Crystal record: AgBSn (P63/mmc)

This crystal was built from AuBSi (P63/mmc; itself made from LiBC by substitution) by replacing Au by Ag, then replacing Si by Sn.

We optimised the atoms and lattice with plane-wave PBEsol in VASP, keeping the symmetry. For comparison we relaxed it with the machine-learned potential PET-OMAD-S.

Computing times, on virtual CPUs of a shared server
Method | k-points | One run
PBEsol (VASP) | 13×13×5 | 2 min on 1 CPU
PET-OMAD-S | n/a | under 1 s on 1 CPU
One run is the wall time to compute the 6-atom cell from scratch, at fixed geometry with those k-points, plus any analysis of its bands, orbitals and charges, which differs between methods.

A machine-learned potential finds that this structure, once disturbed, distorts and gains at least 314 meV per atom.

The crystal is hexagonal, P63/mmc (No. 194), with a = 3.855 Å, c = 8.181 Å. Its sites are B 2c (1/3, 2/3, 1/4); Sn 2d (2/3, 1/3, 1/4); Ag 2a (0, 0, 0).

At 0 K, local-orbital LDA in the program SIESTA finds it unstable, with imaginary vibration at the zone centre (down to 178i cm⁻¹). In PBEsol it is unstable against its elements.

Formation energy (eV/atom): PBEsol gives 0.777, PET-OMAD-S gives 0.800
Volume per atom (Å³): PBEsol gives 17.55, PET-OMAD-S gives 17.54
Highest TO phonon at Γ (cm⁻¹): PET-OMAD-S gives 566

It has no band gap in PBEsol.